Relaxed structures: Ga6N2P3As

In Ga6N2P3As, one As atom in 4 was replaced by Si, Se or Te. All runs used one cell of 48 atoms, in which the atoms and the lattice relaxed.

Ga6N2P3As (P3m1), relaxed in r2SCAN+rVV10:
{"group": "P3m1", "cell": {"a": 3.662, "c": 17.964}, "sites": [["As", "1c", "2/3", "1/3", 0.0501], ["Ga", "1a", 0, 0, 0.3634], ["Ga", "1a", 0, 0, 0.816], ["Ga", "1b", "1/3", "2/3", 0.4996], ["Ga", "1b", "1/3", "2/3", 0.9942], ["Ga", "1c", "2/3", "1/3", 0.1848], ["Ga", "1c", "2/3", "1/3", 0.637], ["N", "1b", "1/3", "2/3", 0.3921], ["N", "1c", "2/3", "1/3", 0.5285], ["P", "1a", 0, 0, 0.2327], ["P", "1a", 0, 0, 0.6866], ["P", "1b", "1/3", "2/3", 0.8651]]}

Si substituting for As in Ga6N2P3As (P3m1), 1 in 4, spin-polarized, relaxed in r2SCAN:
{"group": "P3m1", "cell": {"a": 7.316, "c": 18.091}, "sites": [["As", "3d", 0.0028, 0.5014, 0.0505], ["Ga", "1a", 0, 0, 0.183], ["Ga", "1a", 0, 0, 0.6369], ["Ga", "1b", "1/3", "2/3", 0.3636], ["Ga", "1b", "1/3", "2/3", 0.8142], ["Ga", "1c", "2/3", "1/3", 0.4996], ["Ga", "1c", "2/3", "1/3", 0.9946], ["Ga", "3d", 0.1626, 0.3252, 0.9922], ["Ga", "3d", 0.1667, 0.3333, 0.4995], ["Ga", "3d", 0.3338, 0.1669, 0.8154], ["Ga", "3d", 0.3341, 0.167, 0.3636], ["Ga", "3d", 0.5002, 0.0004, 0.6366], ["Ga", "3d", 0.5006, 0.0011, 0.1858], ["N", "1a", 0, 0, 0.529], ["N", "1c", "2/3", "1/3", 0.3929], ["N", "3d", 0.1668, 0.3336, 0.3927], ["N", "3d", 0.5001, 0.0003, 0.5288], ["P", "1b", "1/3", "2/3", 0.2331], ["P", "1b", "1/3", "2/3", 0.6859], ["P", "1c", "2/3", "1/3", 0.8657], ["P", "3d", 0.1673, 0.3345, 0.8643], ["P", "3d", 0.3317, 0.1658, 0.2336], ["P", "3d", 0.3336, 0.1668, 0.6866], ["Si", "1a", 0, 0, 0.0524]]}

Si substituting for As in Ga6N2P3As (P3m1), 1 in 4, spin-polarized, relaxed in PBEsol:
{"group": "P3m1", "cell": {"a": 7.295, "c": 18.088}, "sites": [["As", "3d", 0.0038, 0.5019, 0.0507], ["Ga", "1a", 0, 0, 0.1833], ["Ga", "1a", 0, 0, 0.6367], ["Ga", "1b", "1/3", "2/3", 0.3637], ["Ga", "1b", "1/3", "2/3", 0.8139], ["Ga", "1c", "2/3", "1/3", 0.4997], ["Ga", "1c", "2/3", "1/3", 0.9948], ["Ga", "3d", 0.162, 0.3239, 0.9919], ["Ga", "3d", 0.1667, 0.3333, 0.4996], ["Ga", "3d", 0.3341, 0.167, 0.8152], ["Ga", "3d", 0.3341, 0.1671, 0.3638], ["Ga", "3d", 0.5002, 0.0004, 0.6363], ["Ga", "3d", 0.5005, 0.0011, 0.1857], ["N", "1a", 0, 0, 0.5288], ["N", "1c", "2/3", "1/3", 0.3928], ["N", "3d", 0.1668, 0.3335, 0.3926], ["N", "3d", 0.5001, 0.0003, 0.5285], ["P", "1b", "1/3", "2/3", 0.2334], ["P", "1b", "1/3", "2/3", 0.6858], ["P", "1c", "2/3", "1/3", 0.866], ["P", "3d", 0.1673, 0.3345, 0.8642], ["P", "3d", 0.3317, 0.1659, 0.2339], ["P", "3d", 0.3337, 0.1668, 0.6867], ["Si", "1a", 0, 0, 0.053]]}

Si substituting for As in Ga6N2P3As (P3m1), 1 in 4, spin-polarized, relaxed in r2SCAN+rVV10:
{"group": "P3m1", "cell": {"a": 7.291, "c": 18.051}, "sites": [["As", "3d", 0.0029, 0.5015, 0.0507], ["Ga", "1a", 0, 0, 0.1832], ["Ga", "1a", 0, 0, 0.6367], ["Ga", "1b", "1/3", "2/3", 0.3637], ["Ga", "1b", "1/3", "2/3", 0.8141], ["Ga", "1c", "2/3", "1/3", 0.4996], ["Ga", "1c", "2/3", "1/3", 0.9946], ["Ga", "3d", 0.1626, 0.3251, 0.9922], ["Ga", "3d", 0.1667, 0.3333, 0.4995], ["Ga", "3d", 0.3339, 0.1669, 0.8153], ["Ga", "3d", 0.3341, 0.167, 0.3638], ["Ga", "3d", 0.5002, 0.0004, 0.6364], ["Ga", "3d", 0.5005, 0.0011, 0.1858], ["N", "1a", 0, 0, 0.5288], ["N", "1c", "2/3", "1/3", 0.3928], ["N", "3d", 0.1668, 0.3336, 0.3926], ["N", "3d", 0.5001, 0.0003, 0.5286], ["P", "1b", "1/3", "2/3", 0.2333], ["P", "1b", "1/3", "2/3", 0.6858], ["P", "1c", "2/3", "1/3", 0.8658], ["P", "3d", 0.1673, 0.3346, 0.8643], ["P", "3d", 0.3317, 0.1659, 0.2338], ["P", "3d", 0.3336, 0.1668, 0.6866], ["Si", "1a", 0, 0, 0.0526]]}

Se substituting for As in Ga6N2P3As (P3m1), 1 in 4, spin-polarized, relaxed in r2SCAN:
{"group": "P3m1", "cell": {"a": 7.361, "c": 18.061}, "sites": [["As", "3d", 0.5019, 0.0038, 0.0499], ["Ga", "1a", 0, 0, 0.1934], ["Ga", "1a", 0, 0, 0.636], ["Ga", "1b", "1/3", "2/3", 0.3657], ["Ga", "1b", "1/3", "2/3", 0.8153], ["Ga", "1c", "2/3", "1/3", 0.5], ["Ga", "1c", "2/3", "1/3", 0.9917], ["Ga", "3d", 0.0002, 0.5001, 0.6364], ["Ga", "3d", 0.0021, 0.501, 0.1856], ["Ga", "3d", 0.1667, 0.3335, 0.4996], ["Ga", "3d", 0.1722, 0.3444, 0.992], ["Ga", "3d", 0.3339, 0.167, 0.3662], ["Ga", "3d", 0.3341, 0.1671, 0.8143], ["N", "1a", 0, 0, 0.5287], ["N", "1c", "2/3", "1/3", 0.3923], ["N", "3d", 0.0005, 0.5002, 0.529], ["N", "3d", 0.1666, 0.3333, 0.3921], ["P", "1b", "1/3", "2/3", 0.2333], ["P", "1b", "1/3", "2/3", 0.6866], ["P", "1c", "2/3", "1/3", 0.8635], ["P", "3d", 0.1659, 0.3318, 0.8638], ["P", "3d", 0.3331, 0.1666, 0.6859], ["P", "3d", 0.3369, 0.1684, 0.233], ["Se", "1a", 0, 0, 0.0499]]}

Se substituting for As in Ga6N2P3As (P3m1), 1 in 4, spin-polarized, relaxed in PBEsol:
{"group": "P3m1", "cell": {"a": 7.337, "c": 18.054}, "sites": [["As", "3d", 0.502, 0.0041, 0.0504], ["Ga", "1a", 0, 0, 0.1928], ["Ga", "1a", 0, 0, 0.6359], ["Ga", "1b", "1/3", "2/3", 0.3659], ["Ga", "1b", "1/3", "2/3", 0.8152], ["Ga", "1c", "2/3", "1/3", 0.5], ["Ga", "1c", "2/3", "1/3", 0.9915], ["Ga", "3d", 0.0003, 0.5001, 0.6362], ["Ga", "3d", 0.0018, 0.5009, 0.1856], ["Ga", "3d", 0.1668, 0.3335, 0.4998], ["Ga", "3d", 0.1725, 0.3449, 0.9918], ["Ga", "3d", 0.3331, 0.1665, 0.3659], ["Ga", "3d", 0.334, 0.167, 0.8141], ["N", "1a", 0, 0, 0.5284], ["N", "1c", "2/3", "1/3", 0.3922], ["N", "3d", 0.0004, 0.5002, 0.5286], ["N", "3d", 0.1665, 0.3329, 0.392], ["P", "1b", "1/3", "2/3", 0.2338], ["P", "1b", "1/3", "2/3", 0.6866], ["P", "1c", "2/3", "1/3", 0.8635], ["P", "3d", 0.1659, 0.3318, 0.8639], ["P", "3d", 0.3332, 0.1666, 0.6859], ["P", "3d", 0.3371, 0.1685, 0.2336], ["Se", "1a", 0, 0, 0.0506]]}

Se substituting for As in Ga6N2P3As (P3m1), 1 in 4, spin-polarized, relaxed in r2SCAN+rVV10:
{"group": "P3m1", "cell": {"a": 7.334, "c": 18.016}, "sites": [["As", "3d", 0.5019, 0.0038, 0.0503], ["Ga", "1a", 0, 0, 0.1931], ["Ga", "1a", 0, 0, 0.6359], ["Ga", "1b", "1/3", "2/3", 0.3657], ["Ga", "1b", "1/3", "2/3", 0.8153], ["Ga", "1c", "2/3", "1/3", 0.4999], ["Ga", "1c", "2/3", "1/3", 0.9918], ["Ga", "3d", 0.0002, 0.5001, 0.6362], ["Ga", "3d", 0.0019, 0.5009, 0.1856], ["Ga", "3d", 0.1668, 0.3335, 0.4997], ["Ga", "3d", 0.1724, 0.3447, 0.992], ["Ga", "3d", 0.3335, 0.1667, 0.366], ["Ga", "3d", 0.334, 0.167, 0.8143], ["N", "1a", 0, 0, 0.5284], ["N", "1c", "2/3", "1/3", 0.3922], ["N", "3d", 0.0005, 0.5002, 0.5286], ["N", "3d", 0.1665, 0.333, 0.3919], ["P", "1b", "1/3", "2/3", 0.2335], ["P", "1b", "1/3", "2/3", 0.6865], ["P", "1c", "2/3", "1/3", 0.8637], ["P", "3d", 0.1659, 0.3319, 0.864], ["P", "3d", 0.3332, 0.1666, 0.6859], ["P", "3d", 0.3369, 0.1684, 0.2333], ["Se", "1a", 0, 0, 0.0503]]}

Te substituting for As in Ga6N2P3As (P3m1), 1 in 4, spin-polarized, relaxed in r2SCAN:
{"group": "P3m1", "cell": {"a": 7.389, "c": 18.122}, "sites": [["As", "3d", 0.5015, 0.0031, 0.0491], ["Ga", "1a", 0, 0, 0.2019], ["Ga", "1a", 0, 0, 0.6361], ["Ga", "1b", "1/3", "2/3", 0.3665], ["Ga", "1b", "1/3", "2/3", 0.8123], ["Ga", "1c", "2/3", "1/3", 0.5008], ["Ga", "1c", "2/3", "1/3", 0.9915], ["Ga", "3d", 0.0032, 0.5016, 0.1855], ["Ga", "3d", 0.1666, 0.3332, 0.4998], ["Ga", "3d", 0.1773, 0.3547, 0.989], ["Ga", "3d", 0.335, 0.1675, 0.8137], ["Ga", "3d", 0.3364, 0.1682, 0.3674], ["Ga", "3d", 0.5002, 0.0004, 0.636], ["N", "1a", 0, 0, 0.529], ["N", "1c", "2/3", "1/3", 0.3938], ["N", "3d", 0.1669, 0.3339, 0.3925], ["N", "3d", 0.5002, 0.0004, 0.5291], ["P", "1b", "1/3", "2/3", 0.2336], ["P", "1b", "1/3", "2/3", 0.6847], ["P", "1c", "2/3", "1/3", 0.8633], ["P", "3d", 0.1668, 0.3337, 0.8617], ["P", "3d", 0.3333, 0.1666, 0.6856], ["P", "3d", 0.3413, 0.1706, 0.2348], ["Te", "1a", 0, 0, 0.0537]]}

Te substituting for As in Ga6N2P3As (P3m1), 1 in 4, spin-polarized, relaxed in PBEsol:
{"group": "P3m1", "cell": {"a": 7.366, "c": 18.117}, "sites": [["As", "3d", 0.5017, 0.0035, 0.0494], ["Ga", "1a", 0, 0, 0.2023], ["Ga", "1a", 0, 0, 0.6358], ["Ga", "1b", "1/3", "2/3", 0.3668], ["Ga", "1b", "1/3", "2/3", 0.8123], ["Ga", "1c", "2/3", "1/3", 0.501], ["Ga", "1c", "2/3", "1/3", 0.9911], ["Ga", "3d", 0.0035, 0.5017, 0.1854], ["Ga", "3d", 0.1666, 0.3333, 0.4999], ["Ga", "3d", 0.1771, 0.3543, 0.9889], ["Ga", "3d", 0.335, 0.1675, 0.8134], ["Ga", "3d", 0.3363, 0.1681, 0.3676], ["Ga", "3d", 0.5002, 0.0003, 0.6358], ["N", "1a", 0, 0, 0.5286], ["N", "1c", "2/3", "1/3", 0.3938], ["N", "3d", 0.1669, 0.3338, 0.3924], ["N", "3d", 0.5001, 0.0002, 0.5287], ["P", "1b", "1/3", "2/3", 0.2342], ["P", "1b", "1/3", "2/3", 0.6848], ["P", "1c", "2/3", "1/3", 0.8632], ["P", "3d", 0.1667, 0.3334, 0.8616], ["P", "3d", 0.3333, 0.1666, 0.6854], ["P", "3d", 0.3421, 0.1711, 0.2352], ["Te", "1a", 0, 0, 0.0548]]}

Te substituting for As in Ga6N2P3As (P3m1), 1 in 4, spin-polarized, relaxed in r2SCAN+rVV10:
{"group": "P3m1", "cell": {"a": 7.364, "c": 18.077}, "sites": [["As", "3d", 0.5016, 0.0031, 0.0493], ["Ga", "1a", 0, 0, 0.2022], ["Ga", "1a", 0, 0, 0.6358], ["Ga", "1b", "1/3", "2/3", 0.3666], ["Ga", "1b", "1/3", "2/3", 0.8123], ["Ga", "1c", "2/3", "1/3", 0.5008], ["Ga", "1c", "2/3", "1/3", 0.9915], ["Ga", "3d", 0.0033, 0.5016, 0.1855], ["Ga", "3d", 0.1666, 0.3333, 0.4998], ["Ga", "3d", 0.1772, 0.3544, 0.9891], ["Ga", "3d", 0.335, 0.1675, 0.8136], ["Ga", "3d", 0.3364, 0.1682, 0.3675], ["Ga", "3d", 0.5002, 0.0004, 0.6358], ["N", "1a", 0, 0, 0.5287], ["N", "1c", "2/3", "1/3", 0.3937], ["N", "3d", 0.1669, 0.3338, 0.3924], ["N", "3d", 0.5001, 0.0003, 0.5287], ["P", "1b", "1/3", "2/3", 0.2338], ["P", "1b", "1/3", "2/3", 0.6847], ["P", "1c", "2/3", "1/3", 0.8634], ["P", "3d", 0.1668, 0.3336, 0.8618], ["P", "3d", 0.3333, 0.1666, 0.6855], ["P", "3d", 0.3416, 0.1708, 0.235], ["Te", "1a", 0, 0, 0.0543]]}
